Computed properties of TaNbMo2 (C2/m)

The starting structure is that of Mo (Im-3m), with 1/4 of the Mo replaced by Ta and 1/4 of the Mo replaced by Nb in one ordered arrangement.

Structure relaxed by PBEsol in the program VASP. Relaxed separately: the machine-learned potential PET-OMat-S.

Computing times, on virtual CPUs of a shared server
Method | k-points | One run
PBEsol (VASP) | 8×8×13 | 2.9 min on 1 CPU
revTPSS (VASP) | 8×8×13 | 5.1 min on 2 CPUs
PET-OMat-S | n/a | under 1 s on 1 CPU
One run is the wall time to compute the 4-atom cell from scratch, at fixed geometry with those k-points, plus any analysis of its bands, orbitals and charges, which differs between methods.

The plasma energy is the unscreened one, from the bands' slopes on the Fermi surface, which was sampled on a fine grid of its own, and not on the k-mesh. It is not the plasmon's energy, which is shifted by transitions between bands. Among metals that have been measured, Drude fits to optical data mostly come within 10% of such values for simple and noble metals. They are up to about 40% lower for transition metals and their compounds, and lower still for strongly correlated ones. The mean over directions is a root mean square. Spin-orbit coupling can matter with Ta: in tests on metals with 5d elements, it lowered the plasma energy by 5% typically and 17% at most. The product ρλ of resistivity and mean free path follows from the Fermi surface alone, which was sampled on a fine grid of its own, and not on the k-mesh. It assumes one mean free path λ for all electrons, and gives neither ρ nor λ by itself. The smaller it is, the less resistivity a thin film's or wire's surfaces add. As a guide to real films it is rough: among metals that have been measured, fits to resistivity against thickness match it for some, and are larger for most, at times tenfold. The mean over directions is a harmonic one. Spin-orbit coupling can matter with Ta: in tests on W and Pt, it raised ρλ by 10 to 25%.

The crystal is monoclinic (C2/m). Its primitive cell in POSCAR format:
TaNbMo2
1.0
2.7871 -4.4572 -0.0188
2.7871 4.4572 -0.0188
-0.9467 0 2.6349
Nb Mo Ta
1 2 1
Direct
0 0 0.5
0.5 0 0
0 0.5 0
0.5 0.5 0.5

Method | Formation energy (eV/atom) | Volume per atom (Å³) | Drude plasma energy (mean over directions), in eV | Resistivity times mean free path, ρλ (mean over directions), in 10⁻¹⁶ Ω m²
PBEsol | −0.094 | 16.33 | 8.02 | 6.61
PET-OMat-S | −0.076 | 16.92 | n/a | n/a

It has no band gap in PBEsol, and the states at the Fermi level are mainly Mo d and Nb d.

At 0 K, PET-OMat-S finds no imaginary vibration in a supercell of 64 atoms.